Crystal record: Mg5Se2Te3 (R-3m)

Mg5Se2Te3 was built from Cd5Se2Te3 (R-3m; itself made from CdTe by substitution) by replacing Cd by Mg.

Structure relaxed by LDA in the program VASP. Relaxed separately: the machine-learned potential PET-MAD-S 1.6.

Computing times, on virtual CPUs of a shared server
Method | k-points | One run
LDA (VASP) | 7×7×7 | 2.5 min on 1 CPU
PET-MAD-S 1.6 | n/a | under 1 s on 1 CPU
One run is the wall time to compute the 10-atom cell from scratch, at fixed geometry with those k-points, plus any analysis of its bands, orbitals and charges, which differs between methods.

Spin-orbit coupling is left out of the properties listed below, though the crystal holds Te.

Property | LDA | PET-MAD-S 1.6
Band gap (eV) | 0.38 | n/a
Formation energy (eV/atom) | −0.997 | −1.155
Volume per atom (Å³) | 22.89 | 23.90
Bulk modulus (GPa) | n/a | 53
Harmonic-mean electron mass (m_e) | 0.236 | n/a
Harmonic-mean hole mass (m_e) | 0.35 | n/a

In LDA the gap is indirect; the valence edge is mainly Te p; the conduction edge is mainly Mg s.

At 0 K, PET-MAD-S 1.6 finds no imaginary vibration in a supercell of 40 atoms.

The crystal is trigonal (R-3m). Its primitive cell in extended XYZ format, in Å:
10
Lattice="-4.0164 0 0 2.0082 -3.4783 0 2.0082 1.1594 16.3882" pbc="T T T"
Se 0 0 4.958
Se 0 -2.319 11.43
Mg 0 0 0
Mg -2.008 -1.159 3.451
Mg 0 -2.319 6.466
Mg 0 0 9.922
Mg 2.008 -1.159 12.937
Te 0 -2.319 1.722
Te 2.008 -1.159 8.194
Te 0 0 14.666